Relaxed structures: Ti4Ge3Si5

The amount of Sb in Ti4Ge3Si5 was varied, by putting it in place of one Si atom (next to 3 Ge, 2 Si and 5 Ti) in cells of 36 and 12 atoms. In each cell the atoms and the lattice relaxed.

Sb substituting for Si (next to 3 Ge, 2 Si and 5 Ti) in Ti4Ge3Si5 (C2), 6.67% Sb, relaxed in r2SCAN:
36
Lattice="0 -8.4415 0 7.3694 4.2207 0.0014 -2.4547 4.2207 8.6498" pbc="T T T"
Ge 2.456 -5.591 0
Ti 0.005 -4.227 0.005
Ge 2.456 -2.843 0
Ge 4.882 -1.406 0.041
Ti 2.456 0.005 0
Ge 4.927 1.392 0.008
Si 1.225 0.726 2.143
Ti 3.649 2.08 2.126
Si 6.229 3.548 2.081
Si 1.202 -4.964 2.196
Si 3.674 -3.492 2.162
Ti 1.237 -2.107 2.169
Ti 6.154 -2.107 2.179
Si 3.638 -0.732 2.201
Si 6.155 0.689 2.165
Si 0.009 -5.595 4.324
Ti 2.438 -4.206 4.339
Ge 0.068 -2.876 4.338
Ge 4.914 -2.732 4.326
Si 2.45 -1.374 4.326
Ti 0.02 0.015 4.312
Ti 4.914 -0.011 4.326
Ge 2.39 1.344 4.313
Sb 4.914 2.855 4.326
Si -1.18 3.489 6.449
Si 1.233 -3.495 6.508
Ti -1.19 -2.14 6.524
Ti 3.674 -2.107 6.473
Si 1.256 -0.743 6.455
Si -1.216 0.729 6.489
Si 3.672 0.689 6.487
Ti 1.221 2.113 6.482
Si 3.598 3.548 6.571
Ti 2.453 -0.006 8.646
Ge 4.901 1.392 8.644
Ge -2.424 2.814 8.61

Sb substituting for Si (next to 3 Ge, 2 Si and 5 Ti) in Ti4Ge3Si5 (C2), 6.67% Sb, relaxed in PBEsol:
36
Lattice="0 -8.3686 0 7.3268 4.1843 0.0012 -2.4409 4.1843 8.6265" pbc="T T T"
Ge 2.442 -5.552 0
Ti 0.006 -4.19 0.006
Ge 2.442 -2.81 0
Ge 4.855 -1.401 0.042
Ti 2.442 0.004 0
Ge 4.898 1.388 0.006
Si 1.22 0.709 2.137
Ti 3.63 2.064 2.122
Si 6.188 3.522 2.076
Si 1.198 -4.907 2.188
Si 3.655 -3.476 2.157
Ti 1.228 -2.089 2.162
Ti 6.118 -2.089 2.173
Si 3.621 -0.714 2.194
Si 6.117 0.679 2.159
Si 0.008 -5.558 4.313
Ti 2.425 -4.17 4.328
Ge 0.067 -2.842 4.325
Ge 4.885 -2.703 4.314
Si 2.435 -1.374 4.314
Ti 0.019 0.014 4.299
Ti 4.885 -0.01 4.314
Ge 2.377 1.343 4.302
Sb 4.885 2.825 4.314
Si 1.246 -0.723 6.439
Si -1.177 3.47 6.434
Ti -1.187 -2.12 6.506
Ti 3.652 -2.089 6.455
Si -1.211 0.708 6.47
Si 3.653 0.679 6.47
Ti 1.215 2.095 6.466
Si 1.224 4.893 6.49
Si 3.582 3.522 6.553
Ti 2.438 -0.006 8.621
Ge 4.873 1.388 8.622
Ge -2.412 2.783 8.585

Sb substituting for Si (next to 3 Ge, 2 Si and 5 Ti) in Ti4Ge3Si5 (C2), 20% Sb, relaxed in r2SCAN:
12
Lattice="-2.4876 4.2867 0.0045 -2.4876 -4.2867 0.0045 -0.0159 0 8.7435" pbc="T T T"
Ge -2.488 -2.869 0.005
Ti -2.488 0.015 0.005
Ge -2.488 2.855 0.005
Si -1.168 -0.708 2.109
Ti -1.283 2.1 2.148
Si -3.745 0.736 2.164
Ti -2.496 -4.276 4.376
Sb -2.496 -1.386 4.376
Ge -2.496 1.405 4.376
Si -3.823 -0.708 6.644
Si -1.246 0.736 6.589
Ti -3.708 2.1 6.605

Sb substituting for Si (next to 3 Ge, 2 Si and 5 Ti) in Ti4Ge3Si5 (C2), 20% Sb, relaxed in PBEsol:
12
Lattice="-2.4731 4.2444 0.0034 -2.4731 -4.2444 0.0034 -0.0119 0 8.7172" pbc="T T T"
Ge -2.473 -2.835 0.003
Ti -2.473 0.009 0.003
Ge -2.473 2.817 0.003
Si -1.164 -0.689 2.104
Ti -1.274 2.085 2.142
Si -3.716 0.716 2.158
Ti -2.479 -4.238 4.362
Sb -2.479 -1.38 4.362
Ge -2.479 1.403 4.362
Si -3.794 -0.689 6.62
Si -1.242 0.716 6.566
Ti -3.684 2.085 6.582
